Relaxed structures: TaW4

One point defect at a time was put into TaW4: Ta vacancy; W-on-Ta antisite; W vacancy. The perfect cell has 25 atoms. Its lattice was held, and the atoms relaxed.

A neutral Ta vacancy in TaW4 (I4/m), 25-atom cell, relaxed in r2SCAN:
{"group": "I4/m", "cell": {"a": 7.139, "c": 15.934}, "sites": [["Ta", "4e", 0, 0, 0.1994], ["Ta", "4e", 0, 0, 0.3997], ["W", "8h", 0.1041, 0.6955, 0.5], ["W", "16i", 0.1008, 0.701, 0.0981], ["W", "16i", 0.1016, 0.6959, 0.3]]}

A neutral Ta vacancy in TaW4 (I4/m), 25-atom cell, relaxed in PBEsol:
{"group": "I4/m", "cell": {"a": 7.104, "c": 15.854}, "sites": [["Ta", "4e", 0, 0, 0.1995], ["Ta", "4e", 0, 0, 0.3998], ["W", "8h", 0.1037, 0.6958, 0.5], ["W", "16i", 0.1009, 0.701, 0.0982], ["W", "16i", 0.1011, 0.6961, 0.3002]]}

A neutral W-on-Ta antisite in TaW4 (I4/m), 25-atom cell, relaxed in r2SCAN:
{"group": "I4/m", "cell": {"a": 7.139, "c": 15.934}, "sites": [["Ta", "4e", 0, 0, 0.2], ["Ta", "4e", 0, 0, 0.4], ["W", "2a", 0, 0, 0], ["W", "8h", 0.1009, 0.6968, 0.5], ["W", "16i", 0.1001, 0.6987, 0.0994], ["W", "16i", 0.1016, 0.697, 0.2999]]}

A neutral W-on-Ta antisite in TaW4 (I4/m), 25-atom cell, relaxed in PBEsol:
{"group": "I4/m", "cell": {"a": 7.104, "c": 15.854}, "sites": [["Ta", "4e", 0, 0, 0.1999], ["Ta", "4e", 0, 0, 0.4], ["W", "2a", 0, 0, 0], ["W", "8h", 0.1008, 0.6972, 0.5], ["W", "16i", 0.1, 0.6989, 0.0994], ["W", "16i", 0.1013, 0.6973, 0.2999]]}

A neutral W vacancy in TaW4 (I4/m), 25-atom cell, relaxed in r2SCAN:
24
Lattice="0 7.1392 0 7.1392 0 0 3.5696 -3.5696 -7.9669" pbc="T T T"
W 8.515 -2.836 -6.399
W 4.32 -1.401 -6.385
Ta 7.121 -0.063 -6.417
W 9.978 1.414 -6.363
W 5.749 2.869 -6.387
W 2.165 -0.728 -4.791
W 4.986 0.725 -4.785
W 7.858 2.167 -4.791
Ta 3.579 3.578 -4.776
W 6.414 4.969 -4.78
W 4.288 -1.402 -3.176
Ta 7.148 0.009 -3.191
W 2.845 1.399 -3.187
W 5.734 2.841 -3.176
W 8.555 4.295 -3.182
W 2.179 -0.701 -1.58
W 4.946 0.733 -1.568
W 0.751 2.168 -1.582
W 6.408 4.983 -1.604
Ta 3.552 3.507 -1.55
Ta 0.008 0.009 0
W 5.753 2.843 0
W 1.388 4.305 0
W 4.277 5.743 0

A neutral W vacancy in TaW4 (I4/m), 25-atom cell, relaxed in PBEsol:
24
Lattice="0 7.104 0 7.104 0 0 3.552 -3.552 -7.927" pbc="T T T"
W 8.475 -2.827 -6.365
W 4.298 -1.395 -6.352
Ta 7.088 -0.061 -6.385
W 5.716 2.857 -6.355
W 9.93 1.409 -6.334
W 2.153 -0.724 -4.768
W 4.963 0.722 -4.763
W 7.817 2.153 -4.768
Ta 3.559 3.561 -4.753
W 6.384 4.946 -4.754
W 4.265 -1.399 -3.159
Ta 7.111 0.009 -3.174
W 2.832 1.394 -3.173
W 5.705 2.828 -3.159
W 8.515 4.274 -3.164
W 2.164 -0.695 -1.572
W 4.923 0.725 -1.562
W 0.746 2.157 -1.575
W 6.378 4.961 -1.593
Ta 3.536 3.491 -1.542
Ta 0.008 0.011 0
W 5.726 2.83 0
W 1.384 4.285 0
W 4.256 5.711 0
